Relaxed structures: IrCo6

In IrCo6, a fraction x of the Ir atoms was replaced by Fe. Every composition used one cell of 14 atoms with 2 of these sites, and the atoms and the lattice relaxed.

FeCo6 (R-3), spin-polarized, relaxed in PBEsol (VASP):
{"group": "R-3", "cell": {"a": 6.501, "c": 6.022}, "sites": [["Co", "18f", 0.0451, 0.8084, 0.1647], ["Fe", "3b", 0, 0, 0.5]]}
